Pd9NiSb2 (P4/mmm)

Pd9NiSb2 was built from Pd9NiIn2 (P4/mmm) by replacing In by Sb.

Method
Structure relaxed by PBEsol in the program VASP. Also run on that structure: mBEEF (VASP). Relaxed separately: the machine-learned potential PET-OMat-S and r2SCAN (VASP).

Computing times, on virtual CPUs of a shared Intel Xeon server
Method | k-points | One run
PBEsol (VASP) | 8×8×3 | not given
mBEEF (VASP) | 8×8×3 | not given
r2SCAN (VASP) | 8×8×3 | not given
PET-OMat-S | n/a | under 1 s on 1 CPU
PBEsol+DMFT (w2dynamics) | 10×10×4 | 29 min on 16 CPUs
One run is the wall time to compute the 12-atom cell from scratch, at fixed geometry with those k-points, plus any analysis of its bands, orbitals and charges, which differs between methods. DMFT's k-points and times are for primitive cells, which can have fewer atoms, and one run covers its bands and all the iterations of its loop.

A machine-learned potential finds that this structure, once disturbed, distorts and gains at least 16 meV per atom. mBEEF is a meta-GGA that was fitted to molecules, solids and adsorption together. The density of states is a broadened average over interpolated bands, and can be 20% or more from the value at the Fermi level itself. The spins were started parallel, and another order may lie lower.

Structure
data_Pd9NiSb2
_symmetry_space_group_name_H-M 'P4/mmm'
_symmetry_Int_Tables_number 123
_cell_length_a 3.945
_cell_length_b 3.945
_cell_length_c 11.654
_cell_angle_alpha 90
_cell_angle_beta 90
_cell_angle_gamma 90
loop_
_atom_site_label
_atom_site_fract_x
_atom_site_fract_y
_atom_site_fract_z
Ni1 0 0 0
Pd1 0.5 0.5 0
Pd2 0 0.5 0.5
Pd3 0.5 0.5 0.3314
Pd4 0 0.5 0.1569
Sb1 0 0 0.3207

Stability
At 0 K, PET-OMat-S finds it unstable, with imaginary vibration in a supercell of 48 atoms (down to 56i cm⁻¹).

Properties
Formation energy (eV/atom): PBEsol gives −0.261, PET-OMat-S gives −0.257, r2SCAN gives −0.248
Spin moment per atom (μB): PBEsol gives 0.10, mBEEF gives 0.16, r2SCAN gives 0.14
Volume per atom (Å³): PBEsol gives 15.11, PET-OMat-S gives 15.84, r2SCAN gives 15.55
Bulk modulus (GPa): PET-OMat-S gives 149
Density of states within 0.4 eV of E_F (states/eV per atom): PBEsol gives 1.00, mBEEF gives 0.72, r2SCAN gives 0.81

It has no band gap in PBEsol, and the states at the Fermi level are mainly Pd d and Ni d. Dynamical mean-field theory (PBEsol+DMFT in w2dynamics; U = 8.5 eV and J = 0.93 eV on Ni d; U = 5.1 eV and J = 0.7 eV on Pd d; a static U of 2 eV on Sb p) describes the paramagnet at 600 K. Such results depend on U and J, and some true Mott insulators stay metals. The paramagnet is a metal whose quasiparticles are damped, so its mass enhancement is rough. It has a mass enhancement of 1.8 and unscreened d moments of up to 0.9 μB.